Tetragonal LaPtAsF from first principles

This crystal was modelled from LaRhAsF (P4/nmm) by replacing Rh by Pt.

How was it computed?
Our DFT code relaxed the cell in r2SCAN, with our DFT code's soft PAW datasets, plane waves to 500 eV, Gaussian smearing of 0.1 eV. That geometry also served for r2SCAN+SOC (our DFT code). A copy was also relaxed with the hybrid HSE06 (our DFT code) and PBEsol (our DFT code).

Computing times, on virtual CPUs of a shared AMD EPYC server
Method | k-points | One run
r2SCAN (our DFT code) | 9×9×4 | 48 s on 1 CPU
r2SCAN (VASP) | 9×9×4 | not given
PBEsol (our DFT code) | 9×9×4 | 29 s on 1 CPU
r2SCAN+SOC (our DFT code) | 9×9×4 | 71 s on 2 CPUs
HSE06 (our DFT code) | 7×7×3 | 44 s on 4 CPUs
One run is the wall time to compute the 8-atom cell from scratch, at fixed geometry with those k-points, plus any analysis of its bands, orbitals and charges, which differs between methods.

A machine-learned potential finds that this structure, once disturbed, distorts and gains at least 5 meV per atom. HSE06 tends to make a metal's bands too wide and its moments too large, so a GGA is often nearer to measurement. The density of states is a broadened average over interpolated bands, and can be 20% or more from the value at the Fermi level itself.

What does the calculation predict?
Property | Method and value
Formation energy (eV/atom) | r2SCAN gives −2.148, HSE06 gives −2.119, PBEsol gives −1.979
Volume per atom (Å³) | r2SCAN gives 18.06, HSE06 gives 17.91, PBEsol gives 17.53
Bulk modulus (GPa) | PBEsol gives 117
Density of states at E_F (states/eV per atom) | r2SCAN gives 0.78, HSE06 gives 0.54, PBEsol gives 0.73, r2SCAN+SOC gives 0.65
Shear modulus (GPa) | PBEsol gives 50
Debye temperature from elasticity (K) | PBEsol gives 284

It has no band gap in r2SCAN. It has none in HSE06 either.

What is known of its stability?
At 0 K, PBEsol finds no imaginary vibration at the zone centre, though the machine-learned potential PET-MAD-S 1.6 finds it unstable, with imaginary vibration at the zone centre (down to 38i cm⁻¹).

Where are the atoms?
{"space_group": "P4/nmm (No. 129, origin choice 1)", "abc_angstrom": [4.07, 4.07, 8.723], "angles": [90, 90, 90], "sites": [["F", "2b", 0, 0, 0.5], ["As", "2c", 0, 0.5, 0.1856], ["Pt", "2a", 0, 0, 0], ["La", "2c", 0.5, 0, 0.3144]]}